Relaxed structures: InAlCO

In InAlCO, every In atom was replaced by Sc, Ga or Tl. Each began in the structure of InAlCO, and the atoms and the lattice relaxed within its symmetry.

InAlCO (P63mc), relaxed in PBE (GPAW):
{"group": "P6_3mc", "cell": {"a": 3.32, "c": 10.583}, "sites": [["Al", "2a", 0, 0, 0.0187], ["C", "2b", "1/3", "2/3", 0.947], ["In", "2b", "1/3", "2/3", 0.3068], ["O", "2a", 0, 0, 0.1908]]}

InAlCO (P63mc), relaxed in r2SCAN (VASP):
{"group": "P6_3mc", "cell": {"a": 3.294, "c": 10.485}, "sites": [["Al", "2a", 0, 0, 0.0192], ["C", "2b", "1/3", "2/3", 0.9471], ["In", "2b", "1/3", "2/3", 0.3067], ["O", "2a", 0, 0, 0.1903]]}

ScAlCO (P63mc), relaxed in PBEsol (VASP):
{"group": "P6_3mc", "cell": {"a": 3.237, "c": 10.158}, "sites": [["Al", "2a", 0, 0, 0.0203], ["C", "2b", "1/3", "2/3", 0.9411], ["O", "2a", 0, 0, 0.1979], ["Sc", "2b", "1/3", "2/3", 0.304]]}

ScAlCO (P63mc), relaxed in PBE (GPAW):
{"group": "P6_3mc", "cell": {"a": 3.259, "c": 10.247}, "sites": [["Al", "2a", 0, 0, 0.02], ["C", "2b", "1/3", "2/3", 0.9412], ["O", "2a", 0, 0, 0.1979], ["Sc", "2b", "1/3", "2/3", 0.3042]]}

GaAlCO (P63mc), relaxed in PBE (GPAW):
{"group": "P6_3mc", "cell": {"a": 3.155, "c": 10.127}, "sites": [["Al", "2a", 0, 0, 0.0188], ["C", "2b", "1/3", "2/3", 0.9353], ["Ga", "2b", "1/3", "2/3", 0.3113], ["O", "2a", 0, 0, 0.198]]}

TlAlCO (P63mc), unstable to distortion according to a learned potential, relaxed in PBE (GPAW):
{"group": "P6_3mc", "cell": {"a": 3.41, "c": 10.934}, "sites": [["Al", "2a", 0, 0, 0.0184], ["C", "2b", "1/3", "2/3", 0.9558], ["O", "2a", 0, 0, 0.1838], ["Tl", "2b", "1/3", "2/3", 0.3053]]}

TlAlCO (P63mc), unstable to distortion according to a learned potential, relaxed in r2SCAN (VASP):
{"group": "P6_3mc", "cell": {"a": 3.38, "c": 10.843}, "sites": [["Al", "2a", 0, 0, 0.0191], ["C", "2b", "1/3", "2/3", 0.9555], ["O", "2a", 0, 0, 0.1832], ["Tl", "2b", "1/3", "2/3", 0.3054]]}

GaAlCO (P63mc), held on the lattice of InAlCO, relaxed in PBEsol (VASP):
{"group": "P6_3mc", "cell": {"a": 3.291, "c": 10.487}, "sites": [["Al", "2a", 0, 0, 0.0195], ["C", "2b", "1/3", "2/3", 0.9345], ["Ga", "2b", "1/3", "2/3", 0.3131], ["O", "2a", 0, 0, 0.1962]]}

GaAlCO (P63mc), held on the lattice of InAlCO, relaxed in PBE (GPAW):
{"group": "P6_3mc", "cell": {"a": 3.32, "c": 10.584}, "sites": [["Al", "2a", 0, 0, 0.0191], ["C", "2b", "1/3", "2/3", 0.9362], ["Ga", "2b", "1/3", "2/3", 0.312], ["O", "2a", 0, 0, 0.196]]}
